Monoclinic TiNbPd4 from first principles

This crystal was derived from VPd2 (Immm) by replacing 50% of the V by Ti in an ordered pattern, then replacing V by Nb.

How was it computed?
Our DFT code relaxed the cell in PBEsol, with our DFT code's soft PAW datasets, plane waves to 420 eV, Gaussian smearing of 0.1 eV. That geometry also served for HLE17 (VASP). A copy was also relaxed with the machine-learned potential MACE-MPA-0.

Computing times, on virtual CPUs of a shared AMD EPYC server
Method | k-points | One run
PBEsol (our DFT code) | 9×9×8 | 68 s on 1 CPU
r2SCAN+SOC (VASP) | 9×9×8 | not given
HLE17 (VASP) | 9×9×8 | not given
MACE-MPA-0 | n/a | under 1 s on 1 CPU
One run is the wall time to compute the 6-atom cell from scratch, at fixed geometry with those k-points, plus any analysis of its bands, orbitals and charges, which differs between methods.

HLE17 is the meta-GGA TPSS with its exchange raised by a quarter and its correlation halved, for band gaps. The density of states is a broadened average over interpolated bands, and can be 20% or more from the value at the Fermi level itself.

What does the calculation predict?
Property | Method and value
Formation energy (eV/atom) | PBEsol gives −0.543, MACE-MPA-0 gives −0.525
Volume per atom (Å³) | PBEsol gives 15.01, MACE-MPA-0 gives 15.76
Bulk modulus (GPa) | PBEsol gives 203, MACE-MPA-0 gives 167
Density of states at E_F (states/eV per atom) | PBEsol gives 0.75, HLE17 gives 0.81
Shear modulus (GPa) | PBEsol gives 68, MACE-MPA-0 gives 55
Debye temperature from elasticity (K) | PBEsol gives 346, MACE-MPA-0 gives 314
Highest phonon at Γ (cm⁻¹) | PBEsol gives 265, MACE-MPA-0 gives 226

It has no band gap in PBEsol, and the states at the Fermi level are mainly Nb d, Ti d and Pd d. r2SCAN in our DFT code has no result, as it relaxes the crystal to another structure. The hybrid HSE06 in our DFT code has no result, as its relaxation didn't settle in 14 steps.

What is known of its stability?
At 0 K, PBEsol finds no imaginary vibration at the zone centre.

Where are the atoms?
The crystal is monoclinic (C2/m). Its primitive cell in POSCAR format:
TiNbPd4
1.0
-1.4194 -1.8928 -4.193
-1.4194 -1.8928 4.193
-2.8374 3.7846 0
Ti Nb Pd
1 1 4
Direct
0 0 0
0.5 0.5 0.5
0.1643 0.8357 0.5
0.6643 0.3357 0
0.3357 0.6643 0
0.8357 0.1643 0.5